Computed properties of TiMnH (Amm2)

This crystal was built from TiCrH (Cm; itself made from V2H by substitution) by replacing Cr by Mn.

Method
GPAW relaxed the cell in PBEsol, with GPAW's PBE PAW data sets, plane waves to 550 eV, Gaussian smearing of 0.1 eV.

Computing times, on virtual CPUs of a shared server
Method | k-points | One run
PBEsol (GPAW) | 15×15×10 | 3.1 min on 2 CPUs
TPSS (Quantum ESPRESSO) | 15×15×10 | not given
One run is the wall time to compute the 3-atom cell from scratch, at fixed geometry with those k-points, plus any analysis of its bands, orbitals and charges, which differs between methods.

The density of states is a broadened average over interpolated bands, and can be 20% or more from the value at the Fermi level itself. The formation energy's elemental references include antiferromagnetic fcc Mn. The Fermi velocity is from interpolated bands, which at times puts it 10 to 20% too low. Bulk TiMnH was computed with parallel spins. At its relaxed geometry under PBEsol, the lower of two antiparallel starts ends about 30 meV per magnetic atom higher, and no other order was tried.

Structure
The crystal is orthorhombic (Amm2). Its primitive cell in POSCAR format:
TiMnH
1.0
2.2119 -1.6487 0.1528
2.2119 1.6487 0.1528
-0.2694 0 3.8999
H Ti Mn
1 1 1
Direct
0.0899 0.0899 0.1667
0.2055 0.2055 0.6667
0.7046 0.7046 0.1667

Properties
Property | PBEsol
Formation energy (eV/atom) | −0.212
Spin moment per atom (μB) | 0.22
Volume per atom (Å³) | 9.53
Density of states at E_F (states/eV per atom) | 0.62
Mean Fermi velocity (10⁵ m/s) | 4.0

It has no band gap in PBEsol, and the states at the Fermi level are mainly Mn d and Ti d. The machine-learned potential MACE-MPA-0 has no result, as it relaxes the crystal to another structure.